Relaxed structures: Al2NP

Biaxial strain was applied to Al2NP in the (0001) plane. Positive strain is tensile. Indices refer to the conventional cell of the ordered crystal (P3m1). The atoms and the rest of the lattice relaxed, so that the only stress is the imposed one.

Al2NP (P3m1), -1.5% biaxial strain in the (0001) plane, relaxed in PBE (VASP):
{"group": "P3m1", "cell": {"a": 3.435, "c": 5.844}, "sites": [["Al", "1a", 0, 0, 0.5509], ["Al", "1c", "2/3", "1/3", 0.9627], ["N", "1a", 0, 0, 0.8775], ["P", "1c", "2/3", "1/3", 0.3688]]}

Al2NP (P3m1), -3% biaxial strain in the (0001) plane, relaxed in PBE (VASP):
{"group": "P3m1", "cell": {"a": 3.383, "c": 5.886}, "sites": [["Al", "1a", 0, 0, 0.5525], ["Al", "1c", "2/3", "1/3", 0.9642], ["N", "1a", 0, 0, 0.8768], ["P", "1c", "2/3", "1/3", 0.3665]]}

Al2NP (P3m1), -4.5% biaxial strain in the (0001) plane, relaxed in PBE (VASP):
{"group": "P3m1", "cell": {"a": 3.33, "c": 5.931}, "sites": [["Al", "1a", 0, 0, 0.5543], ["Al", "1c", "2/3", "1/3", 0.9656], ["N", "1a", 0, 0, 0.876], ["P", "1c", "2/3", "1/3", 0.3642]]}

Al2NP (P3m1), -4.5% biaxial strain in the (0001) plane, other dimensions held, relaxed in PBE (VASP):
{"group": "P3m1", "cell": {"a": 3.33, "c": 5.791}, "sites": [["Al", "1a", 0, 0, 0.5534], ["Al", "1c", "2/3", "1/3", 0.9635], ["N", "1a", 0, 0, 0.8786], ["P", "1c", "2/3", "1/3", 0.3645]]}
